Pt5SbPb (P4/mmm)

Pt5SbPb was derived from Pt5InSi (P4/mmm) by replacing Si by Pb, then replacing In by Sb.

Method
The geometry is from PBE (420 eV cutoff) under symmetry constraints. Single-point runs followed with r2SCAN. Values from the machine-learned potential PET-MAD-S 1.6 follow a separate relaxation.

Computing times, on virtual CPUs of a shared Intel Xeon (Granite Rapids) server
Method | k-points | One run
PBE | 10×10×5 | 87 s on 1 CPU
r2SCAN | 10×10×5 | 2.8 min on 1 CPU
PET-MAD-S 1.6 | n/a | under 1 s on 1 CPU
One run is the wall time to compute the 7-atom cell from scratch, at fixed geometry with those k-points, plus any analysis of its bands, orbitals and charges, which differs between methods.

The density of states is a broadened average over interpolated bands, and can be 20% or more from the value at the Fermi level itself.

Structure
The crystal is tetragonal (P4/mmm). Its primitive cell in POSCAR format:
Pt5SbPb
1.0
4.0074 0 0
0 4.0074 0
0 0 8.2217
Pb Sb Pt
1 1 5
Direct
0 0 0.5
0.5 0.5 0
0 0.5 0.2528
0 0.5 0.7472
0.5 0 0.2528
0.5 0 0.7472
0 0 0

Properties
Property | PBE | PET-MAD-S 1.6 | r2SCAN
Formation energy (eV/atom) | −0.076 | −0.116 | n/a
Volume per atom (Å³) | 18.86 | 18.37 | n/a
Bulk modulus (GPa) | n/a | 151 | n/a
Density of states at E_F (states/eV per atom) | 0.68 | n/a | 0.62

It has no band gap in PBE, and the states at the Fermi level are mainly Pt d.

Stability
At 0 K, PET-MAD-S 1.6 finds no imaginary vibration in a supercell of 28 atoms.